Computed properties of Ta4V2C3N3 (P-62m)

Ta4V2C3N3 was modelled from Ta2NbN3 (P-62m; itself made from TaN by substitution) by making a 1 + 1 superlattice of N and C (0001) planes, then replacing Nb by V.

Quantum ESPRESSO relaxed the cell in PBEsol, with GBRV 1.5 ultrasoft PBEsol pseudopotentials, cutoffs of 50 Ry for the orbitals and 400 Ry for the density, and Gaussian smearing of 0.1 eV. A copy was also relaxed with the machine-learned potential SevenNet-l3i5.

Computing times, on virtual CPUs of a shared server
Method | k-points | One run
PBEsol (Quantum ESPRESSO) | 8×8×6 | 1.8 min on 8 CPUs
r2SCAN (VASP) | 8×8×6 | not given
SevenNet-l3i5 | n/a | 1.7 s on 1 CPU
One run is the wall time to compute the 12-atom cell from scratch, at fixed geometry with those k-points, plus any analysis of its bands, orbitals and charges, which differs between methods.

The density of states is a broadened average over interpolated bands, and can be 20% or more from the value at the Fermi level itself. The formation energy's elemental references include diamond-cubic C.

The crystal is hexagonal, P-62m (No. 189), with a = 5.035 Å, c = 5.589 Å. Its sites are C 3f (0, 0.3203, 0); N 3g (0, 0.3250, 1/2); V 2e (0, 0, 0.247); Ta 4h (1/3, 2/3, 0.248).

Property | Method and value
Formation energy (eV/atom) | PBEsol gives −0.780, SevenNet-l3i5 gives −0.646
Volume per atom (Å³) | PBEsol gives 10.23, SevenNet-l3i5 gives 10.43
Bulk modulus (GPa) | SevenNet-l3i5 gives 269
Density of states within 0.4 eV of E_F (states/eV per atom) | PBEsol gives 0.55

It has no band gap in PBEsol, and the states at the Fermi level are mainly Ta d and V d.

At 0 K, SevenNet-l3i5 finds no imaginary vibration in a supercell of 48 atoms.